Relaxed structures: SnGe3

Biaxial strain was applied to SnGe3 in the (11-20) plane. Positive strain is tensile. Indices refer to the conventional cell of the ordered crystal (R3m). On the cubic axes of the simpler crystal in which Ge and Sn aren't told apart, (11-20) is of the type {110}. The atoms and the rest of the lattice relaxed, so that the only stress is the imposed one.

SnGe3 (R3m), -1% biaxial strain in the (11-20) plane, relaxed in PBEsol (GPAW):
{"group": "Cm", "cell": {"a": 7.157, "b": 4.201, "c": 7.171, "beta": 109.43}, "sites": [["Ge", "2a", 0.0058, 0.5, 0.514], ["Ge", "2a", 0.1244, 0.5, 0.8755], ["Ge", "2a", 0.496, 0.5, 0.986], ["Sn", "2a", 0.1238, 0, 0.3745]]}

SnGe3 (R3m), +1% biaxial strain in the (11-20) plane, relaxed in PBEsol (GPAW):
{"group": "Cm", "cell": {"a": 7.302, "b": 4.149, "c": 7.316, "beta": 109.43}, "sites": [["Ge", "2a", 0.0049, 0, 0.0128], ["Ge", "2a", 0.3747, 0, 0.1259], ["Ge", "2a", 0.4959, 0, 0.4848], ["Sn", "2a", 0.3745, 0.5, 0.6265]]}

SnGe3 (R3m), +2% biaxial strain in the (11-20) plane, relaxed in PBEsol (GPAW):
{"group": "Cm", "cell": {"a": 7.374, "b": 4.127, "c": 7.389, "beta": 109.43}, "sites": [["Ge", "2a", 0.0053, 0, 0.0124], ["Ge", "2a", 0.3743, 0, 0.1265], ["Ge", "2a", 0.4966, 0, 0.4842], ["Sn", "2a", 0.3737, 0.5, 0.6269]]}

SnGe3 (R3m), +2% biaxial strain in the (11-20) plane, other dimensions held, relaxed in PBEsol (GPAW):
{"group": "Cm", "cell": {"a": 7.374, "b": 4.174, "c": 7.389, "beta": 109.43}, "sites": [["Ge", "2a", 0.0049, 0, 0.0126], ["Ge", "2a", 0.3747, 0, 0.1264], ["Ge", "2a", 0.4961, 0, 0.4848], ["Sn", "2a", 0.3742, 0.5, 0.6262]]}
